Computed properties of Au2BiSbTe4 (Cc)

This crystal was modelled from Au2BiSbS4 (Cc; itself made from AgSbS2 by substitution) by replacing S by Te.

Method
The geometry is from PBE (420 eV cutoff) under symmetry constraints.

Computing times, on virtual CPUs of a shared Intel Xeon (Granite Rapids) server
Method | k-points | One run
PBE | 6×6×2 | 2.5 min on 4 CPUs
r2SCAN+rVV10 | 6×6×2 | 3 min on 4 CPUs
One run is the wall time to compute the 16-atom cell from scratch, at fixed geometry with those k-points, plus any analysis of its bands, orbitals and charges, which differs between methods.

An atom moved by 2.2 Å as the cell relaxed, so its bonds may not be those that it was built with. The cell's proportions changed by 66% as it relaxed.

Structure
data_Au2BiSbTe4
_symmetry_space_group_name_H-M 'Cc'
_symmetry_Int_Tables_number 9
_cell_length_a 14.666
_cell_length_b 4.69
_cell_length_c 14.678
_cell_angle_alpha 90
_cell_angle_beta 97.83
_cell_angle_gamma 90
loop_
_atom_site_label
_atom_site_fract_x
_atom_site_fract_y
_atom_site_fract_z
Te1 0.0992 0.1346 0.9187
Te2 0.4045 0.3829 0.0824
Te3 0.133 0.412 0.1931
Te4 0.3662 0.1068 0.8093
Sb1 0.244 0.4645 0.3702
Au1 0.0023 0.4853 0.4987
Au2 0.497 0.422 0.2529
Bi1 0.2539 0.0401 0.6246

Bi has 6 Te at 2.99 to 3.62 Å; Sb has 4 Te at 2.88 to 3.41 Å.

Properties
Formation energy (eV/atom): PBE gives −0.094
Volume per atom (Å³): PBE gives 31.26

It has no band gap in PBE. The machine-learned potential MACE-MPA-0 has no result, as it relaxes the parent to another structure.